Relaxed structures: MgTiCuIn

In MgTiCuIn, every Cu atom was replaced by Pd or Ag. Each began in the structure of MgTiCuIn, and the atoms and the lattice relaxed within its symmetry.

MgTiCuIn (P4mm), relaxed in AM05 (VASP):
{"group": "P4mm", "cell": {"a": 3.022, "c": 7.561}, "sites": [["Cu", "1b", 0.5, 0.5, 0.2177], ["In", "1b", 0.5, 0.5, 0.6929], ["Mg", "1a", 0, 0, 0.9976], ["Ti", "1a", 0, 0, 0.4185]]}

MgTiCuIn (P4mm), relaxed in SG4 (VASP):
{"group": "P4mm", "cell": {"a": 3.024, "c": 7.55}, "sites": [["Cu", "1b", 0.5, 0.5, 0.2171], ["In", "1b", 0.5, 0.5, 0.6934], ["Mg", "1a", 0, 0, 0.9975], ["Ti", "1a", 0, 0, 0.4186]]}

MgTiCuIn (P4mm), relaxed in LAK (VASP):
{"group": "P4mm", "cell": {"a": 3.097, "c": 7.633}, "sites": [["Cu", "1b", 0.5, 0.5, 0.2145], ["In", "1b", 0.5, 0.5, 0.6939], ["Mg", "1a", 0, 0, 0.9998], ["Ti", "1a", 0, 0, 0.4184]]}

MgTiCuIn (P4mm), relaxed in HSEsol (our DFT code):
{"group": "P4mm", "cell": {"a": 3.002, "c": 7.624}, "sites": [["Cu", "1b", 0.5, 0.5, 0.2161], ["In", "1b", 0.5, 0.5, 0.6916], ["Mg", "1a", 0, 0, 0.9978], ["Ti", "1a", 0, 0, 0.4211]]}

MgTiCuIn (P4mm), relaxed in HSE06 (our DFT code):
{"group": "P4mm", "cell": {"a": 3.032, "c": 7.705}, "sites": [["Cu", "1b", 0.5, 0.5, 0.2152], ["In", "1b", 0.5, 0.5, 0.6917], ["Mg", "1a", 0, 0, 0.998], ["Ti", "1a", 0, 0, 0.4217]]}

MgTiCuIn (P4mm), relaxed in vdW-DF (SIESTA):
{"group": "P4mm", "cell": {"a": 3.105, "c": 7.745}, "sites": [["Cu", "1b", 0.5, 0.5, 0.2149], ["In", "1b", 0.5, 0.5, 0.6938], ["Mg", "1a", 0, 0, 0], ["Ti", "1a", 0, 0, 0.418]]}

MgTiPdIn (P4mm), relaxed in PBEsol (our DFT code):
{"group": "P4mm", "cell": {"a": 3.086, "c": 7.496}, "sites": [["In", "1b", 0.5, 0.5, 0.6895], ["Mg", "1a", 0, 0, 0.9941], ["Pd", "1b", 0.5, 0.5, 0.2185], ["Ti", "1a", 0, 0, 0.4245]]}

MgTiPdIn (P4mm), relaxed in AM05 (VASP):
{"group": "P4mm", "cell": {"a": 3.078, "c": 7.528}, "sites": [["In", "1b", 0.5, 0.5, 0.6896], ["Mg", "1a", 0, 0, 0.9935], ["Pd", "1b", 0.5, 0.5, 0.2185], ["Ti", "1a", 0, 0, 0.425]]}

MgTiPdIn (P4mm), relaxed in LAK (VASP):
{"group": "P4mm", "cell": {"a": 3.171, "c": 7.549}, "sites": [["In", "1b", 0.5, 0.5, 0.6916], ["Mg", "1a", 0, 0, 0.9946], ["Pd", "1b", 0.5, 0.5, 0.2163], ["Ti", "1a", 0, 0, 0.4241]]}

MgTiPdIn (P4mm), relaxed in HSEsol (our DFT code):
{"group": "P4mm", "cell": {"a": 3.107, "c": 7.343}, "sites": [["In", "1b", 0.5, 0.5, 0.6877], ["Mg", "1a", 0, 0, 0.996], ["Pd", "1b", 0.5, 0.5, 0.2182], ["Ti", "1a", 0, 0, 0.4246]]}

MgTiPdIn (P4mm), relaxed in HSE06 (our DFT code):
{"group": "P4mm", "cell": {"a": 3.137, "c": 7.412}, "sites": [["In", "1b", 0.5, 0.5, 0.6875], ["Mg", "1a", 0, 0, 0.9969], ["Pd", "1b", 0.5, 0.5, 0.2179], ["Ti", "1a", 0, 0, 0.4243]]}

MgTiPdIn (P4mm), relaxed in vdW-DF (SIESTA):
{"group": "P4mm", "cell": {"a": 3.189, "c": 7.626}, "sites": [["In", "1b", 0.5, 0.5, 0.6899], ["Mg", "1a", 0, 0, 0.9966], ["Pd", "1b", 0.5, 0.5, 0.2166], ["Ti", "1a", 0, 0, 0.4235]]}

MgTiAgIn (P4mm), relaxed in PBEsol (our DFT code):
{"group": "P4mm", "cell": {"a": 3.07, "c": 7.867}, "sites": [["Ag", "1b", 0.5, 0.5, 0.2107], ["In", "1b", 0.5, 0.5, 0.6937], ["Mg", "1a", 0, 0, 0.9816], ["Ti", "1a", 0, 0, 0.4406]]}

MgTiAgIn (P4mm), relaxed in AM05 (VASP):
{"group": "P4mm", "cell": {"a": 3.069, "c": 7.881}, "sites": [["Ag", "1b", 0.5, 0.5, 0.2112], ["In", "1b", 0.5, 0.5, 0.6935], ["Mg", "1a", 0, 0, 0.9809], ["Ti", "1a", 0, 0, 0.441]]}

MgTiAgIn (P4mm), relaxed in SG4 (VASP):
{"group": "P4mm", "cell": {"a": 3.069, "c": 7.884}, "sites": [["Ag", "1b", 0.5, 0.5, 0.2106], ["In", "1b", 0.5, 0.5, 0.6941], ["Mg", "1a", 0, 0, 0.981], ["Ti", "1a", 0, 0, 0.4408]]}

MgTiAgIn (P4mm), relaxed in LAK (VASP):
{"group": "P4mm", "cell": {"a": 3.125, "c": 8.156}, "sites": [["Ag", "1b", 0.5, 0.5, 0.2086], ["In", "1b", 0.5, 0.5, 0.6957], ["Mg", "1a", 0, 0, 0.9787], ["Ti", "1a", 0, 0, 0.4436]]}

MgTiAgIn (P4mm), relaxed in HSEsol (our DFT code):
{"group": "P4mm", "cell": {"a": 3.054, "c": 7.925}, "sites": [["Ag", "1b", 0.5, 0.5, 0.2095], ["In", "1b", 0.5, 0.5, 0.6922], ["Mg", "1a", 0, 0, 0.9821], ["Ti", "1a", 0, 0, 0.4428]]}

MgTiAgIn (P4mm), relaxed in HSE06 (our DFT code):
{"group": "P4mm", "cell": {"a": 3.085, "c": 8.019}, "sites": [["Ag", "1b", 0.5, 0.5, 0.2091], ["In", "1b", 0.5, 0.5, 0.6923], ["Mg", "1a", 0, 0, 0.982], ["Ti", "1a", 0, 0, 0.4433]]}

MgTiAgIn (P4mm), relaxed in vdW-DF (SIESTA):
{"group": "P4mm", "cell": {"a": 3.168, "c": 8.06}, "sites": [["Ag", "1b", 0.5, 0.5, 0.2092], ["In", "1b", 0.5, 0.5, 0.6943], ["Mg", "1a", 0, 0, 0.9822], ["Ti", "1a", 0, 0, 0.4408]]}

MgTiPdIn (P4mm), held on the lattice of MgTiCuIn, relaxed in r2SCAN (our DFT code):
{"group": "P4mm", "cell": {"a": 3.044, "c": 7.57}, "sites": [["In", "1b", 0.5, 0.5, 0.6936], ["Mg", "1a", 0, 0, 0.9921], ["Pd", "1b", 0.5, 0.5, 0.2139], ["Ti", "1a", 0, 0, 0.4271]]}

MgTiPdIn (P4mm), held on the lattice of MgTiCuIn, relaxed in PBEsol (our DFT code):
{"group": "P4mm", "cell": {"a": 3.021, "c": 7.548}, "sites": [["In", "1b", 0.5, 0.5, 0.6929], ["Mg", "1a", 0, 0, 0.9912], ["Pd", "1b", 0.5, 0.5, 0.2147], ["Ti", "1a", 0, 0, 0.4277]]}

MgTiPdIn (P4mm), held on the lattice of MgTiCuIn, relaxed in AM05 (VASP):
{"group": "P4mm", "cell": {"a": 3.022, "c": 7.56}, "sites": [["In", "1b", 0.5, 0.5, 0.6926], ["Mg", "1a", 0, 0, 0.9911], ["Pd", "1b", 0.5, 0.5, 0.2153], ["Ti", "1a", 0, 0, 0.4277]]}

MgTiPdIn (P4mm), held on the lattice of MgTiCuIn, relaxed in LAK (VASP):
{"group": "P4mm", "cell": {"a": 3.096, "c": 7.632}, "sites": [["In", "1b", 0.5, 0.5, 0.6944], ["Mg", "1a", 0, 0, 0.9921], ["Pd", "1b", 0.5, 0.5, 0.213], ["Ti", "1a", 0, 0, 0.4271]]}

MgTiPdIn (P4mm), held on the lattice of MgTiCuIn, relaxed in HSEsol (our DFT code):
{"group": "P4mm", "cell": {"a": 3.002, "c": 7.625}, "sites": [["In", "1b", 0.5, 0.5, 0.6911], ["Mg", "1a", 0, 0, 0.9927], ["Pd", "1b", 0.5, 0.5, 0.216], ["Ti", "1a", 0, 0, 0.4268]]}

MgTiPdIn (P4mm), held on the lattice of MgTiCuIn, relaxed in HSE06 (our DFT code):
{"group": "P4mm", "cell": {"a": 3.032, "c": 7.706}, "sites": [["In", "1b", 0.5, 0.5, 0.6906], ["Mg", "1a", 0, 0, 0.9936], ["Pd", "1b", 0.5, 0.5, 0.2162], ["Ti", "1a", 0, 0, 0.4262]]}

MgTiPdIn (P4mm), held on the lattice of MgTiCuIn, relaxed in vdW-DF (SIESTA):
{"group": "P4mm", "cell": {"a": 3.105, "c": 7.746}, "sites": [["In", "1b", 0.5, 0.5, 0.6928], ["Mg", "1a", 0, 0, 0.9939], ["Pd", "1b", 0.5, 0.5, 0.2137], ["Ti", "1a", 0, 0, 0.4262]]}
